Relaxed structures: ZrSiTe

In ZrSiTe, every Zr atom was replaced by Sn or Hf. Each began in the structure of ZrSiTe, and the atoms and the lattice relaxed within its symmetry.

ZrSiTe (P4/nmm), relaxed in r2SCAN+rVV10 (VASP) (doubtful: it relaxed to a cell whose proportions differ from the given one's by over 8%):
{"group": "P4/nmm", "origin": 2, "cell": {"a": 3.687, "c": 9.86}, "sites": [["Si", "2a", 0.25, 0.75, 0], ["Te", "2c", 0.25, 0.25, 0.352], ["Zr", "2c", 0.25, 0.25, 0.7841]]}

ZrSiTe (P4/nmm), relaxed in rev-vdW-DF2 (CP2K):
{"group": "P4/nmm", "origin": 2, "cell": {"a": 3.72, "c": 9.731}, "sites": [["Si", "2a", 0.25, 0.75, 0], ["Te", "2c", 0.25, 0.25, 0.3556], ["Zr", "2c", 0.25, 0.25, 0.7815]]}

SnSiTe (P4/nmm), relaxed in r2SCAN+rVV10 (VASP):
{"group": "P4/nmm", "origin": 2, "cell": {"a": 3.738, "c": 10.664}, "sites": [["Si", "2a", 0.25, 0.75, 0], ["Sn", "2c", 0.25, 0.25, 0.7775], ["Te", "2c", 0.25, 0.25, 0.361]]}

SnSiTe (P4/nmm), relaxed in rev-vdW-DF2 (CP2K):
{"group": "P4/nmm", "origin": 2, "cell": {"a": 3.809, "c": 10.92}, "sites": [["Si", "2a", 0.25, 0.75, 0], ["Sn", "2c", 0.25, 0.25, 0.7738], ["Te", "2c", 0.25, 0.25, 0.3657]]}
